Relaxed structures: HfO2

The crystal structure of HfO2 was changed from P21/c to P42/nmc or rutile. The composition was held, and the atoms and the lattice relaxed within each structure's symmetry.

HfO2 (P21/c), relaxed in PBE (ABINIT):
{"group": "P2_1/c", "cell": {"a": 5.146, "b": 5.197, "c": 5.338, "beta": 99.6}, "sites": [["Hf", "4e", 0.2754, 0.0427, 0.2084], ["O", "4e", 0.0671, 0.1718, 0.8488], ["O", "4e", 0.4493, 0.7428, 0.9761]]}
